Relaxed structures: HfTaSe2Te2

One point defect at a time was put into HfTaSe2Te2: Te-on-Se antisite (next to 2 Hf and 1 Ta); Te vacancy (next to 1 Hf and 2 Ta); Se-on-Te antisite (next to 1 Hf and 2 Ta). The perfect cell has 24 atoms. Its lattice was held, and the atoms relaxed.

HfTaSe2Te2 (P-1), relaxed in r2SCAN+D3(BJ):
{"group": "P-1", "cell": {"a": 3.708, "b": 6.44, "c": 13.619, "alpha": 76.43, "beta": 82.18, "gamma": 90.0}, "sites": [["Hf", "2i", 0.136, 0.1358, 0.7279], ["Se", "2i", 0.1924, 0.8508, 0.6152], ["Se", "2i", 0.3068, 0.6318, 0.3865], ["Ta", "2i", 0.3664, 0.3657, 0.2674], ["Te", "2i", 0.0645, 0.4009, 0.871], ["Te", "2i", 0.4361, 0.1062, 0.1279]]}

HfTaSe2Te2 (started in P-1), relaxed in rVV10 (doubtful: it relaxed to a cell whose proportions differ from the given one's by over 8%):
{"group": "C2/m", "cell": {"a": 27.124, "b": 3.756, "c": 6.52, "beta": 103.83}, "sites": [["Hf", "4i", 0.1361, 0, 0.1355], ["Se", "4i", 0.1934, 0, 0.852], ["Se", "4i", 0.1942, 0.5, 0.3687], ["Ta", "4i", 0.1338, 0.5, 0.6346], ["Te", "4i", 0.063, 0.5, 0.893], ["Te", "4i", 0.0636, 0, 0.3997]]}

A neutral Te-on-Se antisite (next to 2 Hf and 1 Ta) in HfTaSe2Te2 (P-1), 24-atom cell, relaxed in r2SCAN+D3(BJ):
24
Lattice="0 7.4151 0 1.5819 3.7076 -6.2431 -13.4917 1.8538 -0.1229" pbc="T T T"
Te -0.234 5.561 -5.566
Te -0.265 9.269 -5.576
Hf -8.483 5.561 -5.507
Hf -8.497 9.269 -5.507
Se -3.8 7.426 -5.343
Se -3.8 11.112 -5.343
Se -7.314 3.7 -4.041
Ta -2.552 5.561 -4.003
Se -7.314 7.423 -4.041
Ta -2.561 9.269 -3.972
Te -10.826 5.561 -3.861
Te -10.836 9.269 -3.861
Te -1.068 3.715 -2.504
Te -1.069 7.408 -2.504
Ta -9.336 3.703 -2.389
Te -4.824 5.561 -2.378
Ta -9.336 7.42 -2.39
Se -4.577 9.269 -2.326
Se -8.086 1.854 -1.021
Se -8.104 5.562 -1.021
Te -11.629 3.705 -0.789
Hf -3.388 3.676 -0.83
Te -11.629 7.418 -0.788
Hf -3.389 7.446 -0.831

A neutral Te-on-Se antisite (next to 2 Hf and 1 Ta) in HfTaSe2Te2 (P-1), 24-atom cell, relaxed in rVV10 (doubtful: it relaxed to a cell whose proportions differ from the given one's by over 8%):
24
Lattice="0 7.5111 0 1.6032 3.7556 -6.3195 -13.5614 1.8778 -0.0959" pbc="T T T"
Hf -8.511 5.634 -5.554
Te -0.199 5.633 -5.625
Hf -8.528 9.389 -5.555
Te -0.234 9.389 -5.637
Se -3.837 7.521 -5.408
Se -3.837 11.256 -5.407
Se -7.319 3.746 -4.071
Se -7.319 7.521 -4.07
Ta -2.56 5.633 -4.049
Ta -2.57 9.388 -4.016
Te -10.893 5.633 -3.889
Te -10.905 9.39 -3.889
Te -1.049 3.762 -2.525
Te -1.05 7.504 -2.525
Ta -9.374 3.749 -2.393
Te -4.862 5.633 -2.398
Ta -9.375 7.518 -2.394
Se -4.624 9.389 -2.349
Se -8.096 1.878 -1.006
Se -8.118 5.634 -1.005
Hf -3.407 3.721 -0.831
Te -11.711 3.752 -0.779
Te -11.711 7.515 -0.778
Hf -3.408 7.545 -0.832

A neutral Te vacancy (next to 1 Hf and 2 Ta) in HfTaSe2Te2 (P-1), 24-atom cell, relaxed in r2SCAN+D3(BJ):
23
Lattice="0 7.4151 0 1.5819 3.7076 -6.2431 -13.4917 1.8538 -0.1229" pbc="T T T"
Hf -8.307 5.563 -5.697
Te -0.287 5.544 -5.61
Hf -8.489 9.269 -5.554
Te -0.278 9.286 -5.611
Se -3.8 7.427 -5.366
Se -3.812 11.109 -5.357
Se -7.484 3.734 -3.993
Ta -2.576 5.567 -4.002
Se -7.481 7.391 -3.993
Ta -2.557 9.262 -3.993
Te -10.959 9.268 -3.917
Te -1.059 3.712 -2.533
Te -1.07 7.41 -2.522
Se -4.61 5.552 -2.362
Se -4.594 9.277 -2.365
Ta -9.306 3.225 -2.234
Ta -9.305 7.898 -2.234
Se -8.262 5.561 -1.123
Hf -3.409 3.71 -0.894
Hf -3.445 7.412 -0.9
Te -11.639 3.687 -0.775
Te -11.636 7.437 -0.775
Se -7.728 1.855 -0.728

A neutral Te vacancy (next to 1 Hf and 2 Ta) in HfTaSe2Te2 (P-1), 24-atom cell, relaxed in rVV10 (doubtful: it relaxed to a cell whose proportions differ from the given one's by over 8%):
23
Lattice="0 7.5111 0 1.6032 3.7556 -6.3195 -13.5614 1.8778 -0.0959" pbc="T T T"
Hf -8.331 5.635 -5.768
Te -0.254 5.612 -5.667
Te -0.244 9.409 -5.668
Hf -8.518 9.39 -5.592
Se -3.833 7.525 -5.427
Se -3.848 11.251 -5.418
Se -7.496 3.789 -4.02
Ta -2.586 5.64 -4.043
Se -7.493 7.48 -4.02
Ta -2.564 9.381 -4.036
Te -11.027 9.388 -3.943
Te -1.034 3.76 -2.553
Te -1.049 7.505 -2.541
Se -4.656 5.623 -2.381
Se -4.637 9.399 -2.386
Ta -9.353 3.278 -2.231
Ta -9.35 7.99 -2.231
Se -8.282 5.633 -1.113
Hf -3.423 3.758 -0.897
Hf -3.467 7.507 -0.904
Te -11.728 3.741 -0.769
Te -11.725 7.526 -0.768
Se -7.726 1.879 -0.732

A neutral Se-on-Te antisite (next to 1 Hf and 2 Ta) in HfTaSe2Te2 (P-1), 24-atom cell, relaxed in r2SCAN+D3(BJ):
24
Lattice="0 7.4151 0 1.5819 3.7076 -6.2431 -13.4917 1.8538 -0.1229" pbc="T T T"
Te -0.299 5.553 -5.589
Te -0.299 9.278 -5.588
Hf -8.506 5.561 -5.462
Hf -8.49 9.269 -5.49
Se -3.834 7.415 -5.362
Se -3.842 11.123 -5.356
Se -7.294 3.706 -4.027
Ta -2.601 5.565 -3.992
Se -7.293 7.417 -4.027
Ta -2.601 9.265 -3.992
Se -10.587 5.561 -3.79
Te -10.827 9.269 -3.849
Te -1.09 3.708 -2.526
Te -1.102 7.415 -2.517
Ta -9.336 3.75 -2.393
Ta -9.335 7.372 -2.393
Se -4.624 5.557 -2.342
Se -4.623 9.274 -2.341
Se -8.126 1.854 -1.025
Se -8.075 5.561 -0.997
Hf -3.431 3.707 -0.876
Hf -3.454 7.415 -0.88
Te -11.625 3.708 -0.789
Te -11.624 7.415 -0.789

A neutral Se-on-Te antisite (next to 1 Hf and 2 Ta) in HfTaSe2Te2 (P-1), 24-atom cell, relaxed in rVV10 (doubtful: it relaxed to a cell whose proportions differ from the given one's by over 8%):
24
Lattice="0 7.5111 0 1.6032 3.7556 -6.3195 -13.5614 1.8778 -0.0959" pbc="T T T"
Te -0.263 5.622 -5.647
Te -0.264 9.399 -5.646
Hf -8.535 5.634 -5.507
Hf -8.52 9.389 -5.536
Se -3.869 7.51 -5.427
Se -3.878 11.267 -5.419
Se -7.298 3.754 -4.055
Se -7.297 7.513 -4.055
Ta -2.61 5.638 -4.036
Ta -2.611 9.384 -4.036
Te -10.896 9.389 -3.879
Se -10.66 5.634 -3.821
Te -1.067 3.755 -2.548
Te -1.082 7.511 -2.537
Ta -9.377 3.805 -2.4
Se -4.667 5.627 -2.363
Ta -9.376 7.463 -2.399
Se -4.667 9.395 -2.362
Se -8.142 1.878 -1.014
Se -8.087 5.633 -0.982
Hf -3.445 3.755 -0.879
Hf -3.474 7.511 -0.883
Te -11.707 3.756 -0.778
Te -11.707 7.511 -0.778
